Crystal record: Ta3W2Ti (P3m1)

This crystal was built from Ta3W2Mo (P3m1; itself made from W by substitution) by replacing Mo by Ti.

Structure relaxed by r2SCAN in our DFT code. Relaxed separately: PBEsol (our DFT code).

Computing times, on virtual CPUs of a shared AMD EPYC server
Method | k-points | One run
r2SCAN (our DFT code) | 9×9×6 | 59 s on 1 CPU
PBEsol (our DFT code) | 9×9×6 | 44 s on 1 CPU
MS0 (VASP) | 9×9×6 | not given
HSE06 (our DFT code) | 7×7×5 | 81 s on 4 CPUs
PBEsol+DMFT (w2dynamics) | 12×12×8 | not given
One run is the wall time to compute the 6-atom cell from scratch, at fixed geometry with those k-points, plus any analysis of its bands, orbitals and charges, which differs between methods. DMFT's k-points and times are for primitive cells, which can have fewer atoms, and one run covers its bands and all the iterations of its loop.

The plasma energy is the unscreened one, from the bands' slopes on the Fermi surface, which was sampled on a fine grid of its own, and not on the k-mesh. It is not the plasmon's energy, which is shifted by transitions between bands. Among metals that have been measured, Drude fits to optical data mostly come within 10% of such values for simple and noble metals. They are up to about 40% lower for transition metals and their compounds, and lower still for strongly correlated ones. The mean over directions is a root mean square. Spin-orbit coupling can matter with Ta and W: in tests on metals with 5d elements, it lowered the plasma energy by 5% typically and 17% at most. The resistivity is only the part that phonons cause in a perfect, ordered crystal, by the Boltzmann equation with harmonic phonons and no thermal expansion. In tests, half of 74 compounds measured 1.1 to 2 times r2SCAN's value, or 1.2 to 2.1 times PBEsol's, in part from their defects. A quarter measured more, carbides often several times as much, and a few about a third less than was computed. Spin-orbit coupling is left out, and can matter with Ta or W: in tests with Ta, W, Re, Ir and Pt, leaving it out put the resistivity 4 to 36% low. The mean over directions is the inverse of the mean conductivity, and is near a polycrystal's value.

Formation energy (eV/atom): r2SCAN gives −0.009, PBEsol gives −0.022
Volume per atom (Å³): r2SCAN gives 16.96, PBEsol gives 16.60
Resistivity from phonons at 300 K (mean over directions), in μΩ cm: r2SCAN gives 24.71, PBEsol gives 21.38
Drude plasma energy (mean over directions), in eV: r2SCAN gives 5.23, PBEsol gives 5.50

It has no band gap in r2SCAN, and the states at the Fermi level are mainly Ta d and Ti d. It has none in HSE06 either. Dynamical mean-field theory (PBEsol+DMFT in w2dynamics; U = 3.7 eV and J = 0.57 eV on Ti d) describes the paramagnet at 600 K. Such results depend on U and J. The paramagnet is a Fermi liquid. It has a mass enhancement of 1.1 and no large unscreened d moment.

At 0 K, r2SCAN finds no imaginary vibration in a supercell of 108 atoms.

data_Ta3W2Ti
_symmetry_space_group_name_H-M 'P3m1'
_symmetry_Int_Tables_number 156
_cell_length_a 4.578
_cell_length_b 4.578
_cell_length_c 5.607
_cell_angle_alpha 90
_cell_angle_beta 90
_cell_angle_gamma 120
loop_
_atom_site_label
_atom_site_fract_x
_atom_site_fract_y
_atom_site_fract_z
Ti1 0 0 0.997
Ta1 0.3333 0.6667 0.1732
Ta2 0.6667 0.3333 0.3253
Ta3 0 0 0.5027
W1 0.3333 0.6667 0.6765
W2 0.6667 0.3333 0.8253